Relaxed structures: Ag4AlGa3S8

In Ag4AlGa3S8, every S atom was replaced by Se or Te. Each began in the structure of Ag4AlGa3S8, and the atoms and the lattice relaxed within its symmetry.

Ag4AlGa3S8 (C2), relaxed in PBEsol (VASP):
{"group": "C2", "cell": {"a": 7.985, "b": 10.468, "c": 7.985, "beta": 90.01}, "sites": [["Ag", "2a", 0, 0.3761, 0], ["Ag", "2b", 0, 0.8747, 0.5], ["Ag", "4c", 0.248, 0.1254, 0.2462], ["Al", "2a", 0, 0.8757, 0], ["Ga", "2b", 0, 0.3754, 0.5], ["Ga", "4c", 0.2495, 0.6255, 0.2514], ["S", "4c", 0.015, 0.5009, 0.2662], ["S", "4c", 0.0178, 0.9992, 0.7677], ["S", "4c", 0.2322, 0.7522, 0.0187], ["S", "4c", 0.2338, 0.2499, 0.514]]}

Ag4AlGa3Se8 (C2), relaxed in PBEsol (VASP):
{"group": "C2", "cell": {"a": 8.367, "b": 11.074, "c": 8.37, "beta": 90.01}, "sites": [["Ag", "2a", 0, 0.3764, 0], ["Ag", "2b", 0, 0.8744, 0.5], ["Ag", "4c", 0.2484, 0.1254, 0.247], ["Al", "2a", 0, 0.8757, 0], ["Ga", "2b", 0, 0.3754, 0.5], ["Ga", "4c", 0.2496, 0.6256, 0.2512], ["Se", "4c", 0.0118, 0.5009, 0.2628], ["Se", "4c", 0.0142, 0.9992, 0.7638], ["Se", "4c", 0.2361, 0.7519, 0.0149], ["Se", "4c", 0.2371, 0.25, 0.5109]]}

Ag4AlGa3Se8 (C2), relaxed in r2SCAN (VASP):
{"group": "C2", "cell": {"a": 8.497, "b": 10.981, "c": 8.499, "beta": 90.0}, "sites": [["Ag", "2a", 0, 0.6254, 0], ["Ag", "2b", 0, 0.1257, 0.5], ["Ag", "4c", 0.2477, 0.8755, 0.7474], ["Al", "2b", 0, 0.6259, 0.5], ["Ga", "2a", 0, 0.125, 0], ["Ga", "4c", 0.2487, 0.3755, 0.7507], ["Se", "4c", 0.0145, 0.2506, 0.7661], ["Se", "4c", 0.0181, 0.7493, 0.2679], ["Se", "4c", 0.2319, 0.5022, 0.518], ["Se", "4c", 0.2342, 0, 0.0147]]}

Ag4AlGa3Te8 (C2), relaxed in PBEsol (VASP):
{"group": "C2", "cell": {"a": 8.876, "b": 12.12, "c": 8.878, "beta": 90.0}, "sites": [["Ag", "2a", 0, 0.3762, 0], ["Ag", "2b", 0, 0.8747, 0.5], ["Ag", "4c", 0.2493, 0.1254, 0.2494], ["Al", "2a", 0, 0.8755, 0], ["Ga", "2b", 0, 0.3756, 0.5], ["Ga", "4c", 0.2497, 0.6255, 0.2509], ["Te", "4c", 0.0063, 0.5008, 0.2569], ["Te", "4c", 0.0077, 0, 0.7569], ["Te", "4c", 0.2431, 0.2505, 0.5061], ["Te", "4c", 0.2431, 0.7508, 0.0078]]}

Ag4AlGa3Te8 (C2), relaxed in r2SCAN (VASP):
{"group": "C2", "cell": {"a": 8.996, "b": 12.115, "c": 9.002, "beta": 90.0}, "sites": [["Ag", "2a", 0, 0.3762, 0], ["Ag", "2b", 0, 0.8748, 0.5], ["Ag", "4c", 0.2492, 0.1254, 0.2495], ["Al", "2a", 0, 0.8755, 0], ["Ga", "2b", 0, 0.3756, 0.5], ["Ga", "4c", 0.2498, 0.6256, 0.2506], ["Te", "4c", 0.009, 0.5007, 0.2596], ["Te", "4c", 0.0104, 0.9998, 0.7601], ["Te", "4c", 0.24, 0.751, 0.0104], ["Te", "4c", 0.2404, 0.2504, 0.509]]}

Ag4AlGa3Se8 (C2), held on the lattice of Ag4AlGa3S8, relaxed in HSE06 (VASP):
{"group": "C2", "cell": {"a": 8.143, "b": 10.435, "c": 8.142, "beta": 90.01}, "sites": [["Ag", "2a", 0, 0.3864, 0], ["Ag", "2b", 0, 0.8644, 0.5], ["Ag", "4c", 0.2303, 0.1255, 0.2175], ["Al", "2a", 0, 0.8756, 0], ["Ga", "2b", 0, 0.3752, 0.5], ["Ga", "4c", 0.2439, 0.6252, 0.2659], ["Se", "4c", 0.0013, 0.5071, 0.2683], ["Se", "4c", 0.0261, 0.9932, 0.7615], ["Se", "4c", 0.2321, 0.2442, 0.4929], ["Se", "4c", 0.2376, 0.7581, 0.0356]]}

Ag4AlGa3Se8 (C2), held on the lattice of Ag4AlGa3S8, relaxed in PBEsol (VASP):
{"group": "C2", "cell": {"a": 7.985, "b": 10.467, "c": 7.985, "beta": 90.01}, "sites": [["Ag", "2a", 0, 0.4053, 0], ["Ag", "2b", 0, 0.8416, 0.5], ["Ag", "4c", 0.2029, 0.1196, 0.1701], ["Al", "2a", 0, 0.8764, 0], ["Ga", "2b", 0, 0.377, 0.5], ["Ga", "4c", 0.2383, 0.6267, 0.2902], ["Se", "4c", 0.0175, 0.5192, 0.7271], ["Se", "4c", 0.0368, 0.9844, 0.7493], ["Se", "4c", 0.2244, 0.2368, 0.4572], ["Se", "4c", 0.2466, 0.7671, 0.0614]]}

Ag4AlGa3Se8 (C2), held on the lattice of Ag4AlGa3S8, relaxed in r2SCAN (VASP):
{"group": "C2", "cell": {"a": 8.125, "b": 10.379, "c": 8.123, "beta": 90.01}, "sites": [["Ag", "2a", 0, 0.3932, 0], ["Ag", "2b", 0, 0.8552, 0.5], ["Ag", "4c", 0.2163, 0.1255, 0.1983], ["Al", "2a", 0, 0.8759, 0], ["Ga", "2b", 0, 0.3758, 0.5], ["Ga", "4c", 0.2399, 0.6248, 0.2753], ["Se", "4c", 0.0077, 0.512, 0.7295], ["Se", "4c", 0.0328, 0.989, 0.7578], ["Se", "4c", 0.2288, 0.2406, 0.4804], ["Se", "4c", 0.2395, 0.762, 0.0476]]}
